Magnetic moments of La3CoNi2 (Pnma)

The starting structure is that of TbNi (Pnma), with the Ni on one of its sites replaced by Co, and Tb replaced by La.

Method
VASP relaxed the atoms and the lattice in PBE, with PBE PAW potentials (Co, Ni_pv, La), a 520 eV cutoff, Gaussian smearing of 0.1 eV and 1×7×5 k-points along the computed cell's own vectors. The spins are collinear and spin–orbit coupling is left out, so no moment has an orbital part. An atom's moment is the part within a sphere round it, so the atoms' moments needn't add up to the cell's.

Computing times, on virtual CPUs of a shared Intel Xeon server
Method | k-points | Work | Runs | Total CPU time
PBE (VASP) | 1×7×5 | 1 cell of 24 atoms, relaxed | 5 | 13 h
A total includes any relaxation, mostly from another method's geometry, and further runs for band edges, spin states, other properties or references, whose cells and meshes can differ.

The PBE formation energy is against the pure elements, each relaxed by the same method, and has no fitted corrections. In a test on known compounds, such values lay typically 0.05 eV per atom from measured enthalpies, and over 0.18 in one case of ten. It doesn't show whether the crystal is stable against other compounds.

Structure
The crystal is orthorhombic, Pnma (No. 62), with a = 22.256 Å, b = 4.085 Å, c = 5.936 Å. These and the sites are of the conventional cell, and the computed one has 24 atoms.

Element | Site | Position | Spin moment in PBE (μB)
Co | 4c | 0.1511, 3/4, 0.1409 | 0.00
Ni | 4c | 0.0116, 1/4, 0.6244 | 0.00
Ni | 4c | 0.1789, 1/4, 0.4111 | 0.00
La | 4c | 0.3932, 1/4, 0.1363 | 0.00
La | 4c | 0.2255, 1/4, 0.9345 | 0.00
La | 4c | 0.0631, 1/4, 0.1455 | 0.00

Results
Property | Method and value
Net spin moment of the 24-atom cell | PBE gives 0.00 μB
Formation energy | PBE gives −0.233 eV/atom
Volume | PBE gives 22.49 Å³ per atom

In PBE the state given has no atom with a moment of 0.1 μB or more, and no gap or one of under 0.1 eV. Its spins started with sizes of 2.5 μB on Co and 1.5 μB on Ni. The crystal was first relaxed from a start with parallel spins, and two other patterns of signs were then tried at that geometry. Both ended with much the same moments as the first. An order that wasn't tried may lie lower. The relaxation kept the symmetry of the atoms and their starting spins. Any distortions of under 0.02 Å were then averaged out.